Relaxed structures: YHBrI

Sheets with different numbers of (0001) layers were taken from layered YHBrI, stacked as in the bulk. Each sheet stands free in vacuum, and its atoms and in-plane lattice relaxed.

YHBrI (P63mc), relaxed in rVV10 (our DFT code):
{"group": "P6_3mc", "cell": {"a": 3.937, "c": 14.668}, "sites": [["Br", "2b", "1/3", "2/3", 0.3701], ["H", "2b", "1/3", "2/3", 0.0019], ["I", "2b", "1/3", "2/3", 0.648], ["Y", "2a", 0, 0, 0.4998]]}

A sheet of YHBrI (P63mc), 1 layer, relaxed in HSE06+D3 (VASP):
4
Lattice="3.9027 0 0 -1.9513 3.3798 0 0 0 17.076" pbc="T T F"
Br 1.951 1.127 6.535
Y 0 0 8.4
H 0 2.253 8.44
I 1.951 1.127 10.537

A sheet of YHBrI (P63mc), 1 layer, relaxed in rVV10 (our DFT code):
4
Lattice="3.9354 0 0 -1.9677 3.4082 0 0 0 17.076" pbc="T T F"
Br 1.968 1.136 6.499
Y 0 0 8.398
H 0 2.272 8.436
I 1.968 1.136 10.579

A sheet of YHBrI (P63mc), 1 layer, relaxed in r2SCAN+D3(BJ) (our DFT code):
4
Lattice="3.9106 0 0 -1.9553 3.3866 0 0 0 17.076" pbc="T T F"
Br 1.955 1.129 6.528
Y 0 0 8.4
H 0 2.258 8.436
I 1.955 1.129 10.548

A sheet of YHBrI (P63mc), 2 layers, relaxed in HSE06+D3 (VASP):
8
Lattice="3.8998 0 0 -1.9499 3.3773 0 0 0 24.4099" pbc="T T F"
Br 1.95 1.126 6.416
Y 0 0 8.279
H 0 2.252 8.319
I 1.95 1.126 10.413
Br 0 2.252 13.995
Y 0 0 15.854
H 1.95 1.126 15.893
I 0 2.252 17.99

A sheet of YHBrI (P63mc), 2 layers, relaxed in rVV10 (our DFT code):
8
Lattice="3.9363 0 0 -1.9682 3.409 0 0 0 24.4099" pbc="T T F"
Br 1.968 1.136 6.494
Y 0 0 8.393
H 0 2.273 8.432
I 1.968 1.136 10.573
Br 0 2.273 13.84
Y 0 0 15.737
H 1.968 1.136 15.772
I 0 2.273 17.917

A sheet of YHBrI (P63mc), 2 layers, relaxed in r2SCAN+D3(BJ) (our DFT code):
8
Lattice="3.9082 0 0 -1.9541 3.3846 0 0 0 24.4099" pbc="T T F"
Br 1.954 1.128 6.499
Y 0 0 8.37
H 0 2.256 8.408
I 1.954 1.128 10.516
Br 0 2.256 13.895
Y 0 0 15.763
H 1.954 1.128 15.798
I 0 2.256 17.91

A sheet of YHBrI (P63mc), 3 layers, relaxed in HSE06+D3 (VASP):
12
Lattice="3.9004 0 0 -1.9502 3.3778 0 0 0 31.7437" pbc="T T F"
Br 1.95 1.126 6.28
Y 0 0 8.145
H 0 2.252 8.184
I 1.95 1.126 10.28
Br 0 2.252 13.874
Y 0 0 15.733
H 1.95 1.126 15.773
I 0 2.252 17.867
Br 1.95 1.126 21.462
Y 0 0 23.322
H 0 2.252 23.361
I 1.95 1.126 25.46

A sheet of YHBrI (P63mc), 3 layers, relaxed in rVV10 (our DFT code):
12
Lattice="3.936 0 0 -1.968 3.4087 0 0 0 31.7437" pbc="T T F"
Br 1.968 1.136 6.504
Y 0 0 8.402
H 0 2.272 8.441
I 1.968 1.136 10.581
Br 0 2.272 13.836
Y 0 0 15.732
H 1.968 1.136 15.769
I 0 2.272 17.91
Br 1.968 1.136 21.166
Y 0 0 23.063
H 0 2.272 23.098
I 1.968 1.136 25.241

A sheet of YHBrI (P63mc), 3 layers, relaxed in r2SCAN+D3(BJ) (our DFT code):
12
Lattice="3.9077 0 0 -1.9538 3.3841 0 0 0 31.7437" pbc="T T F"
Br 1.954 1.128 6.475
Y 0 0 8.346
H 0 2.256 8.384
I 1.954 1.128 10.493
Br 0 2.256 13.866
Y 0 0 15.734
H 1.954 1.128 15.77
I 0 2.256 17.878
Br 1.954 1.128 21.252
Y 0 0 23.12
H 0 2.256 23.156
I 1.954 1.128 25.268

A sheet of YHBrI (P63mc), 4 layers, relaxed in HSE06+D3 (VASP):
16
Lattice="3.8995 0 0 -1.9497 3.3771 0 0 0 39.0776" pbc="T T F"
Br 1.95 1.126 6.175
Y 0 0 8.039
H 0 2.251 8.079
I 1.95 1.126 10.174
Br 0 2.251 13.762
Y 0 0 15.621
H 1.95 1.126 15.66
I 0 2.251 17.754
Br 1.95 1.126 21.321
Y 0 0 23.18
H 0 2.251 23.219
I 1.95 1.126 25.313
Br 0 2.251 28.902
Y 0 0 30.762
H 1.95 1.126 30.8
I 0 2.251 32.899

A sheet of YHBrI (P63mc), 4 layers, relaxed in rVV10 (our DFT code):
16
Lattice="3.9371 0 0 -1.9686 3.4097 0 0 0 39.0776" pbc="T T F"
Br 1.969 1.137 6.54
Y 0 0 8.437
H 0 2.273 8.477
I 1.969 1.137 10.615
Br 0 2.273 13.855
Y 0 0 15.749
H 1.969 1.137 15.786
I 0 2.273 17.925
Br 1.969 1.137 21.155
Y 0 0 23.049
H 0 2.273 23.086
I 1.969 1.137 25.226
Br 0 2.273 28.466
Y 0 0 30.361
H 1.969 1.137 30.395
I 0 2.273 32.539

A sheet of YHBrI (P63mc), 4 layers, relaxed in r2SCAN+D3(BJ) (our DFT code):
16
Lattice="3.9074 0 0 -1.9537 3.3839 0 0 0 39.0776" pbc="T T F"
Br 1.954 1.128 6.442
Y 0 0 8.314
H 0 2.256 8.352
I 1.954 1.128 10.46
Br 0 2.256 13.839
Y 0 0 15.707
H 1.954 1.128 15.743
I 0 2.256 17.852
Br 1.954 1.128 21.227
Y 0 0 23.095
H 0 2.256 23.131
I 1.954 1.128 25.24
Br 0 2.256 28.618
Y 0 0 30.486
H 1.954 1.128 30.521
I 0 2.256 32.634
